Relaxed structures: LaZn3Al

Hydrostatic pressure was applied to LaZn3Al. The atoms and the lattice relaxed at each pressure.

LaZn3Al (I4mm), at 2 GPa, relaxed in r2SCAN (VASP):
{"group": "I4mm", "cell": {"a": 4.307, "c": 10.361}, "sites": [["Al", "2a", 0, 0, 0.3819], ["La", "2a", 0, 0, 0.0014], ["Zn", "2a", 0, 0, 0.6224], ["Zn", "4b", 0, 0.5, 0.2503]]}

LaZn3Al (I4mm), at 2 GPa, relaxed in PBEsol (VASP):
{"group": "I4mm", "cell": {"a": 4.272, "c": 10.275}, "sites": [["Al", "2a", 0, 0, 0.3831], ["La", "2a", 0, 0, 0.0009], ["Zn", "2a", 0, 0, 0.6228], ["Zn", "4b", 0, 0.5, 0.2497]]}

LaZn3Al (I4mm), at 4 GPa, relaxed in r2SCAN (VASP):
{"group": "I4mm", "cell": {"a": 4.276, "c": 10.284}, "sites": [["Al", "2a", 0, 0, 0.3821], ["La", "2a", 0, 0, 0.0012], ["Zn", "2a", 0, 0, 0.6225], ["Zn", "4b", 0, 0.5, 0.2502]]}

LaZn3Al (I4mm), at 4 GPa, relaxed in PBEsol (VASP):
{"group": "I4mm", "cell": {"a": 4.241, "c": 10.2}, "sites": [["Al", "2a", 0, 0, 0.3832], ["La", "2a", 0, 0, 0.0008], ["Zn", "2a", 0, 0, 0.6228], ["Zn", "4b", 0, 0.5, 0.2497]]}

LaZn3Al (I4mm), at 8 GPa, relaxed in r2SCAN (VASP):
{"group": "I4mm", "cell": {"a": 4.22, "c": 10.147}, "sites": [["Al", "2a", 0, 0, 0.3824], ["La", "2a", 0, 0, 0.0011], ["Zn", "2a", 0, 0, 0.6225], ["Zn", "4b", 0, 0.5, 0.2501]]}

LaZn3Al (I4mm), at 8 GPa, relaxed in PBEsol (VASP):
{"group": "I4mm", "cell": {"a": 4.187, "c": 10.069}, "sites": [["Al", "2a", 0, 0, 0.3834], ["La", "2a", 0, 0, 0.0008], ["Zn", "2a", 0, 0, 0.6227], ["Zn", "4b", 0, 0.5, 0.2497]]}
